Relaxed structures: Hg6ZnSe3Te4

One point defect at a time was put into Hg6ZnSe3Te4: Te vacancy (site 1 of 4); Se interstitial. The perfect cell has 42 atoms. Its lattice was held, and the atoms relaxed.

Hg6ZnSe3Te4 (Cm), relaxed in PBEsol:
{"group": "Cm", "cell": {"a": 7.695, "b": 4.443, "c": 25.594, "beta": 95.75}, "sites": [["Hg", "2a", 0.0013, 0, 0.0039], ["Hg", "2a", 0.072, 0.5, 0.7158], ["Hg", "2a", 0.1427, 0, 0.4282], ["Hg", "2a", 0.2893, 0, 0.8679], ["Hg", "2a", 0.3599, 0.5, 0.5797], ["Hg", "2a", 0.4254, 0, 0.2763], ["Se", "2a", 0.0364, 0, 0.1089], ["Se", "2a", 0.3238, 0, 0.9715], ["Se", "2a", 0.3944, 0.5, 0.6831], ["Te", "2a", 0.1087, 0.5, 0.826], ["Te", "2a", 0.1791, 0, 0.5374], ["Te", "2a", 0.2448, 0.5, 0.2345], ["Te", "2a", 0.4619, 0, 0.3856], ["Zn", "2a", 0.2104, 0.5, 0.1312]]}

A neutral Te vacancy (site 1 of 4) in Hg6ZnSe3Te4 (Cm), 42-atom cell, relaxed in PBEsol:
41
Lattice="-6.664 -3.8475 0 -6.664 3.8475 0 2.2213 -1.2825 -25.4656" pbc="T T T"
Se -8.884 0 -24.806
Se -4.442 -0.001 -24.806
Se 0.001 0 -24.807
Hg -8.883 0.002 -22.141
Hg -4.443 -0.003 -22.141
Hg 0.005 -0.003 -22.143
Te -4.441 -2.567 -21.054
Te -6.661 1.282 -21.054
Te -2.219 1.281 -21.062
Hg -4.441 -2.58 -18.217
Hg -6.65 1.289 -18.217
Hg -2.234 1.29 -18.224
Se -6.664 -1.284 -17.383
Se -2.22 -1.282 -17.383
Se -4.442 2.564 -17.338
Hg -6.664 -1.283 -14.732
Hg -2.221 -1.282 -14.732
Hg -4.441 2.564 -14.659
Te -8.867 0.01 -13.61
Te -4.442 -0.021 -13.61
Te -0.016 0.009 -13.612
Hg -8.966 -0.049 -10.801
Hg 0.079 -0.045 -10.803
Hg -4.44 0.094 -10.801
Te -4.443 -2.536 -9.678
Te -6.689 1.268 -9.678
Te -2.195 1.267 -9.672
Hg -11.107 0.523 -6.847
Hg -6.006 1.663 -6.847
Hg -2.904 1.677 -6.841
Te -6.668 -1.286 -6.214
Te -2.221 -1.277 -6.214
Zn -6.664 -1.282 -3.624
Zn -2.221 -1.283 -3.624
Zn -4.443 2.565 -3.073
Se -8.932 -0.027 -2.897
Se 0.047 -0.027 -2.896
Se -4.443 0.054 -2.897
Hg -8.873 0.007 -0.189
Hg -4.442 -0.014 -0.189
Hg -0.011 0.006 -0.188

A neutral Se interstitial in Hg6ZnSe3Te4 (Cm), 42-atom cell, relaxed in PBEsol:
43
Lattice="-6.664 -3.8475 0 -6.664 3.8475 0 2.2213 -1.2825 -25.4656" pbc="T T T"
Se -4.647 -0.129 -24.984
Se -0.061 -0.109 -24.946
Se -9.017 -0.052 -24.605
Hg -5.024 -0.014 -22.417
Hg -6.552 -3.745 -22.345
Te -2.459 1.348 -22.045
Hg -2.544 -3.584 -21.755
Te -6.843 1.485 -20.988
Te -4.765 -2.321 -20.791
Se -2.704 0.203 -19.759
Hg -7.904 -2.257 -18.354
Hg -6.559 1.594 -18.15
Hg -4.208 -2.67 -17.794
Se -10.856 -1.362 -17.422
Se -2.098 -1.242 -17.178
Se -6.204 -0.972 -17.111
Hg -4.465 2.525 -14.857
Hg -2.21 -1.4 -14.563
Hg -6.663 -1.302 -14.466
Te -8.958 -0.106 -13.552
Te 0.043 -0.079 -13.619
Te -4.394 0.017 -13.592
Hg 0.029 -0.057 -10.853
Hg -8.922 -0.069 -10.777
Hg -4.436 -0.029 -10.826
Te -4.461 -2.593 -9.75
Te -6.681 1.228 -9.787
Te -2.2 1.206 -9.76
Hg -4.511 -2.628 -6.973
Hg -6.733 1.214 -7.022
Hg -2.27 1.205 -6.993
Te -2.278 -1.354 -5.95
Te -4.506 2.484 -5.984
Te -6.731 -1.338 -5.948
Zn -4.539 2.486 -3.369
Zn -6.738 -1.36 -3.329
Zn -2.327 -1.356 -3.332
Se -9.002 -0.078 -2.842
Se -4.535 -0.073 -2.783
Se -0.076 -0.078 -2.826
Hg -9.185 -0.086 -0.2
Hg -6.641 3.772 -0.171
Hg -4.558 -0.136 -0.105
